Relaxed structures: YTlGeBr6

In YTlGeBr6, every Br atom was replaced by Cl or I. Each began in the structure of YTlGeBr6, and the atoms and the lattice relaxed within its symmetry.

YTlGeBr6 (P312), relaxed in LDA (GPAW):
{"group": "P312", "cell": {"a": 7.103, "c": 6.619}, "sites": [["Br", "6l", 0.3327, 0.0396, 0.2592], ["Ge", "1b", 0, 0, 0.5], ["Tl", "1c", "1/3", "2/3", 0], ["Y", "1f", "2/3", "1/3", 0.5]]}

YTlGeBr6 (P312), relaxed in r2SCAN+SOC (our DFT code):
{"group": "P312", "cell": {"a": 7.258, "c": 7.114}, "sites": [["Br", "6l", 0.3339, 0.0359, 0.2739], ["Ge", "1b", 0, 0, 0.5], ["Tl", "1c", "1/3", "2/3", 0], ["Y", "1f", "2/3", "1/3", 0.5]]}

YTlGeBr6 (P312), relaxed in mBEEF (VASP):
{"group": "P312", "cell": {"a": 7.322, "c": 7.177}, "sites": [["Br", "6l", 0.3343, 0.0403, 0.2757], ["Ge", "1b", 0, 0, 0.5], ["Tl", "1c", "1/3", "2/3", 0], ["Y", "1f", "2/3", "1/3", 0.5]]}

YTlGeBr6 (P312), relaxed in SOGGA11-X (VASP):
{"group": "P312", "cell": {"a": 7.358, "c": 7.03}, "sites": [["Br", "6l", 0.3364, 0.0454, 0.2694], ["Ge", "1b", 0, 0, 0.5], ["Tl", "1c", "1/3", "2/3", 0], ["Y", "1f", "2/3", "1/3", 0.5]]}

YTlGeCl6 (P312), relaxed in PBEsol (our DFT code):
{"group": "P312", "cell": {"a": 6.868, "c": 6.768}, "sites": [["Cl", "6l", 0.3355, 0.0378, 0.2799], ["Ge", "1b", 0, 0, 0.5], ["Tl", "1c", "1/3", "2/3", 0], ["Y", "1f", "2/3", "1/3", 0.5]]}

YTlGeCl6 (P312), relaxed in LDA (GPAW):
{"group": "P312", "cell": {"a": 6.801, "c": 6.292}, "sites": [["Cl", "6l", 0.3345, 0.0437, 0.2634], ["Ge", "1b", 0, 0, 0.5], ["Tl", "1c", "1/3", "2/3", 0], ["Y", "1f", "2/3", "1/3", 0.5]]}

YTlGeCl6 (P312), relaxed in r2SCAN+SOC (our DFT code):
{"group": "P312", "cell": {"a": 6.938, "c": 6.836}, "sites": [["Cl", "6l", 0.3358, 0.0388, 0.2802], ["Ge", "1b", 0, 0, 0.5], ["Tl", "1c", "1/3", "2/3", 0], ["Y", "1f", "2/3", "1/3", 0.5]]}

YTlGeCl6 (P312), relaxed in mBEEF (VASP):
{"group": "P312", "cell": {"a": 6.98, "c": 6.946}, "sites": [["Cl", "6l", 0.3362, 0.0426, 0.2826], ["Ge", "1b", 0, 0, 0.5], ["Tl", "1c", "1/3", "2/3", 0], ["Y", "1f", "2/3", "1/3", 0.5]]}

YTlGeCl6 (P312), relaxed in HSE06 (VASP):
{"group": "P312", "cell": {"a": 6.96, "c": 7.032}, "sites": [["Cl", "6l", 0.3371, 0.0399, 0.2874], ["Ge", "1b", 0, 0, 0.5], ["Tl", "1c", "1/3", "2/3", 0], ["Y", "1f", "2/3", "1/3", 0.5]]}

YTlGeI6 (P312), relaxed in PBEsol (our DFT code):
{"group": "P312", "cell": {"a": 7.65, "c": 7.342}, "sites": [["Ge", "1b", 0, 0, 0.5], ["I", "6l", 0.3299, 0.0314, 0.2648], ["Tl", "1c", "1/3", "2/3", 0], ["Y", "1f", "2/3", "1/3", 0.5]]}

YTlGeI6 (P312), relaxed in LDA (GPAW):
{"group": "P312", "cell": {"a": 7.562, "c": 7.064}, "sites": [["Ge", "1b", 0, 0, 0.5], ["I", "6l", 0.3295, 0.032, 0.2567], ["Tl", "1c", "1/3", "2/3", 0], ["Y", "1f", "2/3", "1/3", 0.5]]}

YTlGeI6 (P312), relaxed in r2SCAN+SOC (our DFT code):
{"group": "P312", "cell": {"a": 7.761, "c": 7.539}, "sites": [["Ge", "1b", 0, 0, 0.5], ["I", "6l", 0.3307, 0.0303, 0.269], ["Tl", "1c", "1/3", "2/3", 0], ["Y", "1f", "2/3", "1/3", 0.5]]}

YTlGeI6 (P312), relaxed in mBEEF (VASP):
{"group": "P312", "cell": {"a": 7.831, "c": 7.647}, "sites": [["Ge", "1b", 0, 0, 0.5], ["I", "6l", 0.3304, 0.0336, 0.2732], ["Tl", "1c", "1/3", "2/3", 0], ["Y", "1f", "2/3", "1/3", 0.5]]}

YTlGeI6 (P312), relaxed in SOGGA11-X (VASP):
{"group": "P312", "cell": {"a": 7.867, "c": 7.558}, "sites": [["Ge", "1b", 0, 0, 0.5], ["I", "6l", 0.3331, 0.0382, 0.268], ["Tl", "1c", "1/3", "2/3", 0], ["Y", "1f", "2/3", "1/3", 0.5]]}

YTlGeI6 (P312), relaxed in HSE06 (VASP):
{"group": "P312", "cell": {"a": 7.765, "c": 7.731}, "sites": [["Ge", "1b", 0, 0, 0.5], ["I", "6l", 0.3313, 0.0317, 0.276], ["Tl", "1c", "1/3", "2/3", 0], ["Y", "1f", "2/3", "1/3", 0.5]]}

YTlGeCl6 (P312), held on the lattice of YTlGeBr6, relaxed in r2SCAN (our DFT code):
{"group": "P312", "cell": {"a": 7.259, "c": 7.142}, "sites": [["Cl", "6l", 0.3389, 0.0444, 0.2958], ["Ge", "1b", 0, 0, 0.5], ["Tl", "1c", "1/3", "2/3", 0], ["Y", "1f", "2/3", "1/3", 0.5]]}

YTlGeCl6 (P312), held on the lattice of YTlGeBr6, relaxed in PBEsol (our DFT code):
{"group": "P312", "cell": {"a": 7.177, "c": 7.003}, "sites": [["Cl", "6l", 0.3382, 0.043, 0.2941], ["Ge", "1b", 0, 0, 0.5], ["Tl", "1c", "1/3", "2/3", 0], ["Y", "1f", "2/3", "1/3", 0.5]]}

YTlGeCl6 (P312), held on the lattice of YTlGeBr6, relaxed in LDA (GPAW):
{"group": "P312", "cell": {"a": 7.103, "c": 6.617}, "sites": [["Cl", "6l", 0.3375, 0.0415, 0.2848], ["Ge", "1b", 0, 0, 0.5], ["Tl", "1c", "1/3", "2/3", 0], ["Y", "1f", "2/3", "1/3", 0.5]]}

YTlGeCl6 (P312), held on the lattice of YTlGeBr6, relaxed in r2SCAN+SOC (our DFT code):
{"group": "P312", "cell": {"a": 7.258, "c": 7.114}, "sites": [["Cl", "6l", 0.3389, 0.044, 0.2951], ["Ge", "1b", 0, 0, 0.5], ["Tl", "1c", "1/3", "2/3", 0], ["Y", "1f", "2/3", "1/3", 0.5]]}

YTlGeCl6 (P312), held on the lattice of YTlGeBr6, relaxed in mBEEF (VASP):
{"group": "P312", "cell": {"a": 7.32, "c": 7.182}, "sites": [["Cl", "6l", 0.3397, 0.0492, 0.2957], ["Ge", "1b", 0, 0, 0.5], ["Tl", "1c", "1/3", "2/3", 0], ["Y", "1f", "2/3", "1/3", 0.5]]}

YTlGeCl6 (P312), held on the lattice of YTlGeBr6, relaxed in HSE06 (VASP):
{"group": "P312", "cell": {"a": 7.275, "c": 7.345}, "sites": [["Cl", "6l", 0.3399, 0.0476, 0.3016], ["Ge", "1b", 0, 0, 0.5], ["Tl", "1c", "1/3", "2/3", 0], ["Y", "1f", "2/3", "1/3", 0.5]]}
